Relaxed structures: Ag3Cu2In

Biaxial strain was applied to Ag3Cu2In in the (0001) plane. Positive strain is tensile. Indices refer to the conventional cell of the ordered crystal (P-6m2). The atoms and the rest of the lattice relaxed, so that the only stress is the imposed one.

Ag3Cu2In (P-6m2), -1.5% biaxial strain in the (0001) plane, relaxed in PBE (VASP):
{"group": "P-6m2", "cell": {"a": 2.921, "c": 13.543}, "sites": [["Ag", "1d", "1/3", "2/3", 0.5], ["Ag", "2g", 0, 0, 0.3216], ["Cu", "2h", "1/3", "2/3", 0.164], ["In", "1a", 0, 0, 0]]}

Ag3Cu2In (P-6m2), +1.5% biaxial strain in the (0001) plane, relaxed in PBE (VASP):
{"group": "P-6m2", "cell": {"a": 3.01, "c": 13.259}, "sites": [["Ag", "1d", "1/3", "2/3", 0.5], ["Ag", "2g", 0, 0, 0.3214], ["Cu", "2h", "1/3", "2/3", 0.1638], ["In", "1a", 0, 0, 0]]}

Ag3Cu2In (P-6m2), +3% biaxial strain in the (0001) plane, relaxed in PBE (VASP):
{"group": "P-6m2", "cell": {"a": 3.055, "c": 13.081}, "sites": [["Ag", "1d", "1/3", "2/3", 0.5], ["Ag", "2g", 0, 0, 0.3213], ["Cu", "2h", "1/3", "2/3", 0.1639], ["In", "1a", 0, 0, 0]]}

Ag3Cu2In (P-6m2), +3% biaxial strain in the (0001) plane, other dimensions held, relaxed in PBE (VASP):
{"group": "P-6m2", "cell": {"a": 3.055, "c": 13.408}, "sites": [["Ag", "1d", "1/3", "2/3", 0.5], ["Ag", "2g", 0, 0, 0.3208], ["Cu", "2h", "1/3", "2/3", 0.1637], ["In", "1a", 0, 0, 0]]}
